TaMoIrRh (Pmmm)

This crystal was built from WMoIrRh (Pmmm) by replacing W by Ta.

The geometry is from r2SCAN (our DFT code, 500 eV cutoff) under symmetry constraints. Values from the hybrid HSE06 (our DFT code), PBEsol (our DFT code) and the machine-learned potential PET-OMat-S follow a separate relaxation.

Computing times, on virtual CPUs of a shared AMD EPYC server
Method | k-points | One run
r2SCAN (our DFT code) | 9×9×9 | 32 s on 1 CPU
r2SCAN (VASP) | 9×9×9 | not given
PBEsol (our DFT code) | 9×9×9 | 25 s on 1 CPU
OFR2 (VASP) | 9×9×9 | not given
r2SCAN (our DFT code, second run) | 9×9×9 | 19 s on 1 CPU
HSE06 (our DFT code) | 7×7×7 | 86 s on 2 CPUs
PET-OMat-S | n/a | under 1 s on 1 CPU
One run is the wall time to compute the 4-atom cell from scratch, at fixed geometry with those k-points, plus any analysis of its bands, orbitals and charges, which differs between methods.

The Fermi velocity is from interpolated bands, which at times puts it 10 to 20% too low. HSE06 tends to make a metal's bands too wide and its moments too large, so a GGA is often nearer to measurement. The density of states is a broadened average over interpolated bands, and can be 20% or more from the value at the Fermi level itself.

Orthorhombic, Pmmm (No. 47), with a = 3.887 Å, b = 3.931 Å, c = 3.965 Å
Mo 1g (0, 1/2, 1/2)
Rh 1f (1/2, 1/2, 0)
Ta 1a (0, 0, 0)
Ir 1d (1/2, 0, 1/2)

At 0 K, PBEsol finds no imaginary vibration at the zone centre.

Property | r2SCAN | HSE06 | PBEsol | PET-OMat-S
Formation energy (eV/atom) | −0.439 | −0.514 | −0.420 | −0.418
Volume per atom (Å³) | 15.14 | 14.97 | 14.92 | 15.41
Bulk modulus (GPa) | 292 | 303 | 298 | 263
Density of states at E_F (states/eV per atom) | 0.74 | 0.62 | 0.77 | n/a
Shear modulus (GPa) | 133 | 135 | 138 | 115
Debye temperature from elasticity (K) | 391 | 394 | 398 | 366
Highest phonon at Γ (cm⁻¹) | n/a | 222 | 226 | 210
Mean Fermi velocity (10⁵ m/s) | 5.7 | 6.3 | 5.6 | n/a

It has no band gap in r2SCAN. It has none in HSE06 either.